Crystal record: MnVO4 (Cmmm)

The starting structure is that of VO2 (P4_2/mnm), with 1/2 of the V replaced by Mn in one ordered arrangement.

The geometry is from PBEsol (GPAW, 800 eV cutoff) under symmetry constraints. Values from the machine-learned potential MACE-MPA-0 follow a separate relaxation.

Computing times, on virtual CPUs of a shared server
Method | k-points | One run
PBEsol (GPAW) | 8×8×13 | 2 min on 8 CPUs
MACE-MPA-0 | n/a | under 1 s on 1 CPU
One run is the wall time to compute the 6-atom cell from scratch, at fixed geometry with those k-points, plus any analysis of its bands, orbitals and charges, which differs between methods.

The density of states is a broadened average over interpolated bands, and can be 20% or more from the value at the Fermi level itself. PBEsol often misses the gap of magnetic compounds like this one. The formation energy's elemental references include antiferromagnetic fcc Mn. Bulk MnVO4 was computed with parallel spins. At its relaxed geometry under PBEsol, one antiparallel start ends within 15 meV per magnetic atom, so the true order is left open.

Orthorhombic, Cmmm (No. 65), with a = 6.310 Å, b = 6.374 Å, c = 2.821 Å
O 4g (0.302, 0, 0), 4j (0, 0.199, 1/2)
V 2a (0, 0, 0)
Mn 2c (0, 1/2, 1/2)

Property | Method and value
Formation energy (eV/atom) | PBEsol gives −2.038
Spin moment per atom (μB) | PBEsol gives 0.55
Volume per atom (Å³) | PBEsol gives 9.46, MACE-MPA-0 gives 10.83
Bulk modulus (GPa) | MACE-MPA-0 gives 140
Density of states at E_F (states/eV per atom) | PBEsol gives 0.48
Shear modulus (GPa) | MACE-MPA-0 gives 72
Highest phonon at Γ (cm⁻¹) | MACE-MPA-0 gives 684

It has no band gap in PBEsol, and the states at the Fermi level are mainly V d and Mn d.

At 0 K, PBEsol in the program VASP finds no imaginary vibration at the zone centre, though MACE-MPA-0 finds it unstable, with imaginary vibration at the zone centre (down to 233i cm⁻¹).